MgLaY (I4mm)

The starting structure is a calculated one from the Alexandria database (agm003159754).

Our DFT code relaxed the cell in r2SCAN, with our DFT code's soft PAW datasets, plane waves to 500 eV, Gaussian smearing of 0.1 eV. That geometry also served for the hybrid HSE06 (our DFT code). A copy was also relaxed with PBEsol (our DFT code) and the machine-learned potential PET-MAD-S 1.6.

Computing times, on virtual CPUs of a shared AMD EPYC server
Method | k-points | One run
r2SCAN (our DFT code) | 11×11×11 | 51 s on 1 CPU
r2SCAN (VASP) | 11×11×11 | not given
PBEsol (our DFT code) | 11×11×11 | 33 s on 1 CPU
r2SCAN (our DFT code, second run) | 11×11×11 | 29 s on 1 CPU
OFR2 (VASP) | 11×11×11 | not given
HSE06 (our DFT code) | 10×10×10 | 33 s on 8 CPUs
HSEsol (our DFT code) | 10×10×10 | 33 s on 8 CPUs
PET-MAD-S 1.6 | n/a | under 1 s on 1 CPU
One run is the wall time to compute the 3-atom cell from scratch, at fixed geometry with those k-points, plus any analysis of its bands, orbitals and charges, which differs between methods.

The Fermi velocity is from interpolated bands, which at times puts it 10 to 20% too low. HSE06 tends to make a metal's bands too wide and its moments too large, so a GGA is often nearer to measurement. The density of states is a broadened average over interpolated bands, and can be 20% or more from the value at the Fermi level itself.

data_MgLaY
_symmetry_space_group_name_H-M 'I4mm'
_symmetry_Int_Tables_number 107
_cell_length_a 3.849
_cell_length_b 3.849
_cell_length_c 12.858
_cell_angle_alpha 90
_cell_angle_beta 90
_cell_angle_gamma 90
loop_
_atom_site_label
_atom_site_fract_x
_atom_site_fract_y
_atom_site_fract_z
Mg1 0 0 0.333
Y1 0 0 0.6905
La1 0 0 0.9988

At 0 K, PBEsol finds no imaginary vibration at the zone centre.

Property | r2SCAN | HSE06 | PBEsol | PET-MAD-S 1.6
Formation energy (eV/atom) | −0.053 | n/a | −0.035 | −0.062
Volume per atom (Å³) | 31.75 | n/a | 29.95 | 31.72
Bulk modulus (GPa) | n/a | n/a | 38 | 34
Density of states at E_F (states/eV per atom) | 1.23 | 0.99 | 1.24 | n/a
Shear modulus (GPa) | n/a | n/a | 19 | 18
Debye temperature from elasticity (K) | n/a | n/a | 216 | 209
Highest phonon at Γ (cm⁻¹) | n/a | n/a | 203 | 203
Mean Fermi velocity (10⁵ m/s) | 2.2 | 2.3 | 2.4 | n/a

It has no band gap in r2SCAN, and the states at the Fermi level are mainly Y d and La d. It has none in HSE06 or HSEsol either.